Relaxed structures: MgZnS2

In MgZnS2, a fraction x of the S atoms was replaced by O. Every composition used one cell of 8 atoms with 4 of these sites, and the atoms and the lattice relaxed.

MgZnS2 (Cm), relaxed in r2SCAN (our DFT code):
{"group": "Cm", "cell": {"a": 12.955, "b": 3.9, "c": 6.781, "beta": 99.9}, "sites": [["Mg", "2a", 0.0003, 0, 0.0001], ["Mg", "2a", 0.2465, 0, 0.7398], ["S", "2a", 0.1786, 0.5, 0.5451], ["S", "2a", 0.1916, 0, 0.0679], ["S", "2a", 0.4324, 0.5, 0.3162], ["S", "2a", 0.4375, 0, 0.8009], ["Zn", "2a", 0.2487, 0.5, 0.249], ["Zn", "2a", 0.4949, 0, 0.4925]]}

MgZnS2 (Cm), relaxed in optB88-vdW (SIESTA):
{"group": "Cm", "cell": {"a": 13.052, "b": 3.932, "c": 6.818, "beta": 99.99}, "sites": [["Mg", "2a", 0.0002, 0, 0.0011], ["Mg", "2a", 0.2464, 0, 0.7389], ["S", "2a", 0.179, 0.5, 0.5446], ["S", "2a", 0.1912, 0, 0.0666], ["S", "2a", 0.4326, 0.5, 0.3172], ["S", "2a", 0.4372, 0, 0.8025], ["Zn", "2a", 0.2488, 0.5, 0.2471], ["Zn", "2a", 0.4951, 0, 0.4936]]}

Mg2Zn2S3O (Cm), relaxed in r2SCAN (our DFT code):
{"group": "Cm", "cell": {"a": 12.596, "b": 3.758, "c": 6.357, "beta": 102.94}, "sites": [["Mg", "2a", 0.2554, 0.5, 0.2125], ["Mg", "2a", 0.4699, 0.5, 0.9863], ["O", "2a", 0.311, 0.5, 0.9431], ["S", "2a", 0.0578, 0.5, 0.1847], ["S", "2a", 0.0767, 0, 0.7094], ["S", "2a", 0.3229, 0, 0.4587], ["Zn", "2a", 0.0124, 0.5, 0.5111], ["Zn", "2a", 0.2633, 0, 0.7826]]}

Mg2Zn2S3O (Cm), relaxed in PBEsol (our DFT code):
{"group": "Cm", "cell": {"a": 12.61, "b": 3.739, "c": 6.321, "beta": 103.41}, "sites": [["Mg", "2a", 0.2548, 0.5, 0.2115], ["Mg", "2a", 0.4691, 0.5, 0.9841], ["O", "2a", 0.3101, 0.5, 0.9411], ["S", "2a", 0.0578, 0.5, 0.1861], ["S", "2a", 0.0777, 0, 0.7108], ["S", "2a", 0.3241, 0, 0.4608], ["Zn", "2a", 0.0126, 0.5, 0.5122], ["Zn", "2a", 0.2634, 0, 0.7818]]}

Mg2Zn2SO3 (Cm), relaxed in r2SCAN (our DFT code):
{"group": "Cm", "cell": {"a": 11.272, "b": 3.421, "c": 5.773, "beta": 101.64}, "sites": [["Mg", "2a", 0.2444, 0.5, 0.2505], ["Mg", "2a", 0.4985, 0.5, 0.0489], ["O", "2a", 0.0626, 0.5, 0.1886], ["O", "2a", 0.3076, 0, 0.4239], ["O", "2a", 0.3215, 0.5, 0.9566], ["S", "2a", 0.0708, 0, 0.6911], ["Zn", "2a", 0.2785, 0, 0.7614], ["Zn", "2a", 0.4856, 0, 0.4674]]}

Mg2Zn2SO3 (Cm), relaxed in PBEsol (our DFT code):
{"group": "Cm", "cell": {"a": 11.277, "b": 3.421, "c": 5.755, "beta": 101.61}, "sites": [["Mg", "2a", 0.2444, 0.5, 0.251], ["Mg", "2a", 0.498, 0.5, 0.049], ["O", "2a", 0.0626, 0.5, 0.1886], ["O", "2a", 0.3082, 0, 0.4247], ["O", "2a", 0.3207, 0.5, 0.9548], ["S", "2a", 0.0714, 0, 0.6906], ["Zn", "2a", 0.2782, 0, 0.7611], ["Zn", "2a", 0.4859, 0, 0.4686]]}

MgZnO2 (Cm), relaxed in r2SCAN (our DFT code):
{"group": "Cm", "cell": {"a": 10.699, "b": 3.234, "c": 5.55, "beta": 100.36}, "sites": [["Mg", "2a", 0.0016, 0, 0.004], ["Mg", "2a", 0.2522, 0.5, 0.259], ["O", "2a", 0.0647, 0, 0.6922], ["O", "2a", 0.0654, 0.5, 0.1878], ["O", "2a", 0.3148, 0, 0.4417], ["O", "2a", 0.315, 0.5, 0.9465], ["Zn", "2a", 0.0031, 0.5, 0.5016], ["Zn", "2a", 0.2528, 0, 0.7558]]}

MgZnO2 (Cm), relaxed in PBEsol (our DFT code):
{"group": "Cm", "cell": {"a": 10.711, "b": 3.24, "c": 5.545, "beta": 100.46}, "sites": [["Mg", "2a", 0.0012, 0, 0.003], ["Mg", "2a", 0.2522, 0.5, 0.2604], ["O", "2a", 0.065, 0, 0.6906], ["O", "2a", 0.0652, 0.5, 0.1876], ["O", "2a", 0.3144, 0.5, 0.946], ["O", "2a", 0.3154, 0, 0.4434], ["Zn", "2a", 0.0033, 0.5, 0.501], ["Zn", "2a", 0.2527, 0, 0.7564]]}

MgZnO2 (Cm), relaxed in optB88-vdW (SIESTA):
{"group": "Cm", "cell": {"a": 10.815, "b": 3.272, "c": 5.596, "beta": 100.47}, "sites": [["Mg", "2a", 0.0015, 0, 0.0031], ["Mg", "2a", 0.2522, 0.5, 0.26], ["O", "2a", 0.0648, 0, 0.6912], ["O", "2a", 0.0655, 0.5, 0.1865], ["O", "2a", 0.3146, 0, 0.4422], ["O", "2a", 0.3152, 0.5, 0.9473], ["Zn", "2a", 0.003, 0.5, 0.501], ["Zn", "2a", 0.2526, 0, 0.7572]]}
